Relaxed structures: Ti8Ru3Cu5

In Ti8Ru3Cu5, every Ti atom was replaced by Nb or Ta. Each began in the structure of Ti8Ru3Cu5, and the atoms and the lattice relaxed within its symmetry.

Nb8Ru3Cu5 (P4mm), relaxed in PBEsol:
{"group": "P4mm", "cell": {"a": 4.538, "c": 11.712}, "sites": [["Cu", "1a", 0, 0, 0.5499], ["Cu", "2c", 0, 0.5, 0.4428], ["Cu", "2c", 0, 0.5, 0.9388], ["Nb", "1a", 0, 0, 0.3238], ["Nb", "1a", 0, 0, 0.8248], ["Nb", "1b", 0.5, 0.5, 0.3261], ["Nb", "1b", 0.5, 0.5, 0.8252], ["Nb", "2c", 0, 0.5, 0.176], ["Nb", "2c", 0, 0.5, 0.6775], ["Ru", "1a", 0, 0, 0.0577], ["Ru", "1b", 0.5, 0.5, 0.0567], ["Ru", "1b", 0.5, 0.5, 0.5655]]}

Nb8Ru3Cu5 (P4mm), relaxed in HSE06:
{"group": "P4mm", "cell": {"a": 4.534, "c": 11.935}, "sites": [["Cu", "1a", 0, 0, 0.5499], ["Cu", "2c", 0, 0.5, 0.4442], ["Cu", "2c", 0, 0.5, 0.9394], ["Nb", "1a", 0, 0, 0.3242], ["Nb", "1a", 0, 0, 0.8251], ["Nb", "1b", 0.5, 0.5, 0.3262], ["Nb", "1b", 0.5, 0.5, 0.827], ["Nb", "2c", 0, 0.5, 0.1728], ["Nb", "2c", 0, 0.5, 0.6777], ["Ru", "1a", 0, 0, 0.0568], ["Ru", "1b", 0.5, 0.5, 0.0551], ["Ru", "1b", 0.5, 0.5, 0.5678]]}

Ta8Ru3Cu5 (P4mm), relaxed in PBEsol:
{"group": "P4mm", "cell": {"a": 4.505, "c": 11.863}, "sites": [["Cu", "1a", 0, 0, 0.5501], ["Cu", "2c", 0, 0.5, 0.4435], ["Cu", "2c", 0, 0.5, 0.939], ["Ru", "1a", 0, 0, 0.0572], ["Ru", "1b", 0.5, 0.5, 0.0561], ["Ru", "1b", 0.5, 0.5, 0.5637], ["Ta", "1a", 0, 0, 0.3255], ["Ta", "1a", 0, 0, 0.8256], ["Ta", "1b", 0.5, 0.5, 0.3267], ["Ta", "1b", 0.5, 0.5, 0.8256], ["Ta", "2c", 0, 0.5, 0.1756], ["Ta", "2c", 0, 0.5, 0.6768]]}

Ta8Ru3Cu5 (P4mm), relaxed in HSE06:
{"group": "P4mm", "cell": {"a": 4.514, "c": 12.024}, "sites": [["Cu", "1a", 0, 0, 0.5497], ["Cu", "2c", 0, 0.5, 0.4443], ["Cu", "2c", 0, 0.5, 0.9398], ["Ru", "1a", 0, 0, 0.0561], ["Ru", "1b", 0.5, 0.5, 0.0547], ["Ru", "1b", 0.5, 0.5, 0.565], ["Ta", "1a", 0, 0, 0.3248], ["Ta", "1a", 0, 0, 0.8265], ["Ta", "1b", 0.5, 0.5, 0.3263], ["Ta", "1b", 0.5, 0.5, 0.8274], ["Ta", "2c", 0, 0.5, 0.1734], ["Ta", "2c", 0, 0.5, 0.6772]]}
